Relaxed structures: LuH3

In LuH3, one Lu atom in 6 was replaced by Ba, Dy or Hf. All runs used one cell of 24 atoms, in which the atoms and the lattice relaxed.

LuH3 (P-3c1), relaxed in r2SCAN+SOC (our DFT code):
{"group": "P-3c1", "cell": {"a": 6.093, "c": 6.377}, "sites": [["H", "2a", 0, 0, 0.25], ["H", "4d", "1/3", "2/3", 0.1888], ["H", "12g", 0.0342, 0.3545, 0.9105], ["Lu", "6f", 0, 0.3379, 0.25]]}

Ba substituting for Lu in LuH3 (P-3c1), 1 in 6, relaxed in r2SCAN (our DFT code):
24
Lattice="6.3095 0 0 -3.1548 5.4886 0.0211 0 0.025 6.6514" pbc="T T T"
H 4.401 0.095 0.482
H 1.016 1.967 0.482
H 4.04 3.477 0.517
H 0.096 3.486 1.509
Ba 2.105 0.006 1.663
H 6.096 0.006 1.663
Lu 5.252 1.844 1.669
Lu 2.097 3.657 1.678
H 3.25 2.015 1.838
H 0.886 2.024 2.83
H 4.171 3.534 2.865
H 1.247 5.406 2.865
H 5.126 1.794 3.96
H 2.203 3.576 3.964
H 2.172 0.26 4.091
H -0.012 3.687 4.671
H 0.02 0.019 4.989
Lu 4.185 0.019 4.989
Lu 1.05 1.886 4.99
Lu 4.204 3.64 5.008
H 3.143 1.839 5.327
H -0.983 5.267 5.908
H -0.951 1.95 6.035
H 1.971 3.732 6.038

Ba substituting for Lu in LuH3 (P-3c1), 1 in 6, relaxed in PBEsol (our DFT code):
24
Lattice="6.2513 0 0 -3.1256 5.4308 0.0448 0 0.0539 6.5564" pbc="T T T"
H 4.378 0.07 0.498
H 0.993 1.957 0.506
H 4.006 3.42 0.548
H 0.089 3.465 1.417
Ba 2.089 0.013 1.639
H 6.05 0.013 1.639
Lu 5.2 1.832 1.653
Lu 2.074 3.625 1.67
H 3.214 1.993 1.906
H 0.88 2.037 2.775
H 4.118 3.501 2.817
H 1.252 5.388 2.825
H 5.096 1.805 3.925
H 2.175 3.581 3.937
H 2.142 0.26 4.047
H -0.015 3.68 4.579
H 0.022 0.04 4.917
Lu 4.157 0.04 4.917
Lu 1.035 1.888 4.927
Lu 4.161 3.623 4.952
H 3.111 1.832 5.3
H -0.984 5.251 5.833
H -0.951 1.93 5.943
H 1.97 3.707 5.955

Ba substituting for Lu in LuH3 (P-3c1), 1 in 6, relaxed in BEEF-vdW (VASP):
24
Lattice="6.3863 0 0 -3.1932 5.5958 -0.0088 0 -0.0109 6.707" pbc="T T T"
H 4.42 0.223 0.46
H 1.102 1.973 0.462
H 4.044 3.552 0.507
H 0.091 3.553 1.449
Ba 2.129 -0.003 1.677
H 6.148 -0.003 1.677
Lu -1.077 1.895 1.663
Lu 2.116 3.695 1.682
H 3.284 2.038 1.895
H 0.851 2.039 2.838
H 4.295 3.618 2.883
H 1.227 5.367 2.884
H 5.083 1.767 3.964
H 2.302 3.52 3.963
H 2.272 0.41 4.106
H -0.017 3.729 4.544
H 0.036 -0.008 5.03
Lu 4.203 -0.008 5.03
Lu 1.068 1.939 5.016
Lu 4.261 3.641 5.035
H 3.176 1.85 5.508
H -0.921 5.169 5.945
H -0.891 2.06 6.089
H 1.889 3.813 6.088

Ba substituting for Lu in LuH3 (P-3c1), 1 in 6, relaxed in r2SCAN+SOC (our DFT code):
24
Lattice="6.3035 0 0 -3.1517 5.4829 0.0213 0 0.0252 6.6433" pbc="T T T"
H 4.398 0.094 0.481
H 1.016 1.966 0.481
H 4.036 3.473 0.516
H 0.095 3.482 1.509
Ba 2.103 0.006 1.661
H 6.089 0.006 1.661
Lu 5.246 1.842 1.667
Lu 2.094 3.654 1.676
H 3.247 2.014 1.834
H 0.884 2.023 2.827
H 4.167 3.53 2.862
H 1.246 5.402 2.862
H 5.119 1.792 3.955
H 2.202 3.573 3.959
H 2.173 0.265 4.086
H -0.012 3.684 4.663
H 0.021 0.019 4.982
Lu 4.181 0.019 4.982
Lu 1.049 1.886 4.984
Lu 4.2 3.635 5.002
H 3.14 1.836 5.323
H -0.979 5.256 5.9
H -0.95 1.947 6.027
H 1.967 3.729 6.032

Ba substituting for Lu in LuH3 (P-3c1), 1 in 6, relaxed in HSE06 (our DFT code):
24
Lattice="6.3437 0 0 -3.1719 5.501 0.0157 0 0.0184 6.6879" pbc="T T T"
H 4.414 0.06 0.496
H 1.009 1.972 0.495
H 4.092 3.495 0.517
H 0.095 3.501 1.553
Ba 2.116 0.005 1.672
H 6.145 0.005 1.672
Lu 5.283 1.841 1.677
Lu 2.111 3.669 1.683
H 3.267 2.009 1.807
H 0.92 2.015 2.842
H 4.181 3.538 2.865
H 1.242 5.45 2.864
H 5.205 1.809 3.982
H 2.183 3.625 3.987
H 2.14 0.15 4.109
H -0.005 3.687 4.802
H 0.009 0.014 5.016
Lu 4.22 0.014 5.016
Lu 1.057 1.862 5.02
Lu 4.229 3.667 5.028
H 3.167 1.841 5.246
H -1.032 5.378 5.939
H -0.989 1.904 6.061
H 2.033 3.719 6.065

Hf substituting for Lu in LuH3 (P-3c1), 1 in 6, relaxed in r2SCAN (our DFT code):
24
Lattice="6.0311 0 0 -3.0156 5.2372 0.0112 0 0.0136 6.2773" pbc="T T T"
H 3.933 0.13 0.599
H 1.189 1.62 0.602
H 3.934 3.429 0.597
H -0.034 3.559 1.239
H 0.072 0.003 1.569
Hf 2.032 0.003 1.569
Lu -1.008 1.757 1.575
Lu 2.008 3.487 1.575
H 2.982 1.685 1.911
H -1.827 3.624 2.548
H 0.919 1.815 2.553
H 0.918 5.114 2.551
H 2.01 0.134 3.635
H 4.902 1.706 3.697
H 2.12 3.441 3.697
H -0.002 3.503 4.427
H -0.001 0.01 4.708
Lu 4.014 0.01 4.708
Lu 1.006 1.763 4.703
Lu 4.021 3.495 4.724
H 3.014 1.755 5
H -0.896 1.817 5.73
H 1.886 3.551 5.73
H -1.005 5.124 5.792

Hf substituting for Lu in LuH3 (P-3c1), 1 in 6, relaxed in PBEsol (our DFT code):
24
Lattice="5.9838 0 0 -2.9919 5.1922 -0.0014 0 -0.0014 6.1987" pbc="T T T"
H 3.909 0.101 0.603
H 1.141 1.621 0.6
H 3.94 3.453 0.6
H -0.03 3.515 1.213
H 0.058 0 1.55
Hf 2.004 0 1.55
Lu 1.991 3.456 1.547
Lu -1 1.736 1.551
H 2.962 1.676 1.885
H 0.948 1.738 2.498
H -1.851 3.57 2.498
H 0.917 5.091 2.495
H 1.994 0.093 3.612
H 4.89 1.689 3.663
H 2.079 3.413 3.661
H 0.001 3.457 4.343
Lu 3.982 -0.001 4.649
H 5.982 -0.001 4.649
Lu 1 1.733 4.644
Lu -1.992 3.457 4.653
H 2.992 1.733 4.953
H -0.913 1.777 5.635
H 1.898 3.501 5.634
H -0.998 5.097 5.685

Hf substituting for Lu in LuH3 (P-3c1), 1 in 6, relaxed in BEEF-vdW (VASP):
24
Lattice="6.0904 0 0 -3.0452 5.2919 0.0176 0 0.0212 6.3442" pbc="T T T"
H 3.96 0.159 0.599
H 1.234 1.626 0.607
H 3.945 3.423 0.595
H -0.035 3.605 1.222
H 0.082 0.005 1.586
Hf 2.067 0.005 1.586
Lu -1.018 1.782 1.594
Lu 2.027 3.521 1.596
H 3.01 1.698 1.968
H 0.9 1.88 2.594
H -1.811 3.677 2.583
H 0.915 5.143 2.59
H 2.03 0.165 3.66
H 4.927 1.721 3.729
H 2.163 3.47 3.731
H -0.004 3.547 4.457
H 0 0.016 4.758
Lu 4.05 0.016 4.758
Lu 1.016 1.791 4.752
Lu 4.061 3.533 4.782
H 3.042 1.776 5.076
H -0.882 1.854 5.803
H 1.882 3.603 5.804
H -1.015 5.158 5.874

Hf substituting for Lu in LuH3 (P-3c1), 1 in 6, relaxed in r2SCAN+SOC (our DFT code):
24
Lattice="6.0257 0 0 -3.0128 5.23 0.0124 0 0.015 6.2716" pbc="T T T"
H 3.93 0.132 0.598
H 1.186 1.618 0.602
H 3.929 3.422 0.596
H -0.033 3.555 1.237
H 0.071 0.004 1.568
Hf 2.031 0.004 1.568
Lu -1.007 1.755 1.573
Lu 2.006 3.482 1.575
H 2.98 1.683 1.911
H -1.827 3.619 2.547
H 0.916 1.816 2.552
H 0.918 5.106 2.551
H 2.009 0.135 3.632
H 4.899 1.705 3.693
H 2.119 3.436 3.695
H -0.002 3.5 4.424
Lu 4.01 0.011 4.704
H 6.025 0.011 4.704
Lu 1.005 1.761 4.698
Lu 4.017 3.491 4.722
H 3.011 1.753 4.996
H -0.894 1.816 5.725
H 1.886 3.548 5.726
H -1.004 5.118 5.788
